Relaxed structures: Hf5Si3N

In Hf5Si3N, one Hf atom in 20 (8-fold site) was replaced by Ti, V or Zr. All runs used one cell of 36 atoms, in which the atoms and the lattice relaxed.

Hf5Si3N (P63/mcm), relaxed in PBE (VASP):
{"group": "P6_3/mcm", "cell": {"a": 7.823, "c": 5.549}, "sites": [["Hf", "4d", "1/3", "2/3", 0], ["Hf", "6g", 0, 0.2347, 0.25], ["N", "2b", 0, 0, 0], ["Si", "6g", 0, 0.4051, 0.75]]}

Ti substituting for Hf (8-fold site) in Hf5Si3N (P63/mcm), 1 in 20, relaxed in PBE (VASP):
{"group": "P312", "cell": {"a": 7.809, "c": 11.041}, "sites": [["Hf", "1b", 0, 0, 0.5], ["Hf", "1e", "2/3", "1/3", 0], ["Hf", "1f", "2/3", "1/3", 0.5], ["Hf", "2g", 0, 0, 0.2458], ["Hf", "2i", "2/3", "1/3", 0.249], ["Hf", "6l", 0.0983, 0.4315, 0.375], ["Hf", "6l", 0.0984, 0.4321, 0.8751], ["N", "1c", "1/3", "2/3", 0], ["N", "1d", "1/3", "2/3", 0.5], ["N", "2h", "1/3", "2/3", 0.2498], ["Si", "6l", 0.3297, 0.0717, 0.1195], ["Si", "6l", 0.3327, 0.0711, 0.6263], ["Ti", "1a", 0, 0, 0]]}

V substituting for Hf (8-fold site) in Hf5Si3N (P63/mcm), 1 in 20, relaxed in PBE (VASP):
{"group": "P312", "cell": {"a": 7.798, "c": 11.001}, "sites": [["Hf", "1b", 0, 0, 0.5], ["Hf", "1e", "2/3", "1/3", 0], ["Hf", "1f", "2/3", "1/3", 0.5], ["Hf", "2g", 0, 0, 0.243], ["Hf", "2i", "2/3", "1/3", 0.2483], ["Hf", "6l", 0.0979, 0.4308, 0.3749], ["Hf", "6l", 0.0983, 0.4322, 0.8752], ["N", "1c", "1/3", "2/3", 0], ["N", "1d", "1/3", "2/3", 0.5], ["N", "2h", "1/3", "2/3", 0.2494], ["Si", "6l", 0.3271, 0.0718, 0.1154], ["Si", "6l", 0.3322, 0.0707, 0.6273], ["V", "1a", 0, 0, 0]]}

Zr substituting for Hf (8-fold site) in Hf5Si3N (P63/mcm), 1 in 20, relaxed in PBE (VASP):
{"group": "P312", "cell": {"a": 7.827, "c": 11.106}, "sites": [["Hf", "1b", 0, 0, 0.5], ["Hf", "1e", "2/3", "1/3", 0], ["Hf", "1f", "2/3", "1/3", 0.5], ["Hf", "2g", 0, 0, 0.2499], ["Hf", "2i", "2/3", "1/3", 0.2503], ["Hf", "6l", 0.0987, 0.432, 0.3752], ["Hf", "6l", 0.0988, 0.4322, 0.8748], ["N", "1c", "1/3", "2/3", 0], ["N", "1d", "1/3", "2/3", 0.5], ["N", "2h", "1/3", "2/3", 0.2501], ["Si", "6l", 0.3333, 0.0718, 0.6249], ["Si", "6l", 0.3341, 0.0719, 0.126], ["Zr", "1a", 0, 0, 0]]}
